Relaxed structures: TiPtSi

In TiPtSi, every Ti atom was replaced by Zr or Hf. Each began in the structure of TiPtSi, and the atoms and the lattice relaxed within its symmetry.

ZrPtSi (F-43m), held on the lattice of TiPtSi, relaxed in PBE (GPAW):
{"group": "F-43m", "cell": {"a": 5.902}, "sites": [["Pt", "4c", 0.25, 0.25, 0.25], ["Si", "4a", 0, 0, 0], ["Zr", "4b", 0, 0, 0.5]]}
